Relaxed structures: NbMo5

In NbMo5, a fraction x of the Nb atoms was replaced by Ta. Every composition used one cell of 12 atoms with 2 of these sites, and the atoms and the lattice relaxed.

NbMo5 (P2/m), relaxed in r2SCAN:
{"group": "P2/m", "cell": {"a": 4.49, "b": 4.487, "c": 5.257, "beta": 115.14}, "sites": [["Mo", "1e", 0.5, 0.5, 0], ["Mo", "2m", 0.3311, 0, 0.6627], ["Mo", "2n", 0.1684, 0.5, 0.3364], ["Nb", "1a", 0, 0, 0]]}

NbMo5 (P2/m), relaxed in PBEsol:
{"group": "P2/m", "cell": {"a": 4.459, "b": 4.457, "c": 5.221, "beta": 115.19}, "sites": [["Mo", "1e", 0.5, 0.5, 0], ["Mo", "2m", 0.3313, 0, 0.6631], ["Mo", "2n", 0.1682, 0.5, 0.3361], ["Nb", "1a", 0, 0, 0]]}

NbMo5 (P2/m), relaxed in HSE12s:
{"group": "P2/m", "cell": {"a": 4.461, "b": 4.457, "c": 5.227, "beta": 115.13}, "sites": [["Mo", "1e", 0.5, 0.5, 0], ["Mo", "2m", 0.3307, 0, 0.6619], ["Mo", "2n", 0.1686, 0.5, 0.3368], ["Nb", "1a", 0, 0, 0]]}

TaNbMo10 (C2/m), relaxed in PBEsol:
{"group": "C2/m", "cell": {"a": 8.918, "b": 8.912, "c": 5.221, "beta": 115.14}, "sites": [["Mo", "4e", 0.25, 0.25, 0], ["Mo", "4i", 0.1655, 0.5, 0.6635], ["Mo", "4i", 0.1657, 0, 0.662], ["Mo", "8j", 0.0841, 0.2503, 0.3362], ["Nb", "2b", 0, 0.5, 0], ["Ta", "2a", 0, 0, 0]]}

TaNbMo10 (C2/m), relaxed in HSE06:
{"group": "C2/m", "cell": {"a": 8.935, "b": 8.928, "c": 5.238, "beta": 115.12}, "sites": [["Mo", "4e", 0.25, 0.25, 0], ["Mo", "4i", 0.1651, 0.5, 0.6624], ["Mo", "4i", 0.1655, 0, 0.661], ["Mo", "8j", 0.0843, 0.2504, 0.3368], ["Nb", "2b", 0, 0.5, 0], ["Ta", "2a", 0, 0, 0]]}

TaNbMo10 (C2/m), relaxed in HSE12s:
{"group": "C2/m", "cell": {"a": 8.923, "b": 8.914, "c": 5.23, "beta": 115.13}, "sites": [["Mo", "4e", 0.25, 0.25, 0], ["Mo", "4i", 0.165, 0.5, 0.662], ["Mo", "4i", 0.1654, 0, 0.6607], ["Mo", "8j", 0.0843, 0.2504, 0.337], ["Nb", "2b", 0, 0.5, 0], ["Ta", "2a", 0, 0, 0]]}

TaMo5 (P2/m), relaxed in HSE12s:
{"group": "P2/m", "cell": {"a": 4.462, "b": 4.458, "c": 5.233, "beta": 115.14}, "sites": [["Mo", "1e", 0.5, 0.5, 0], ["Mo", "2m", 0.3302, 0, 0.6608], ["Mo", "2n", 0.1689, 0.5, 0.3372], ["Ta", "1a", 0, 0, 0]]}
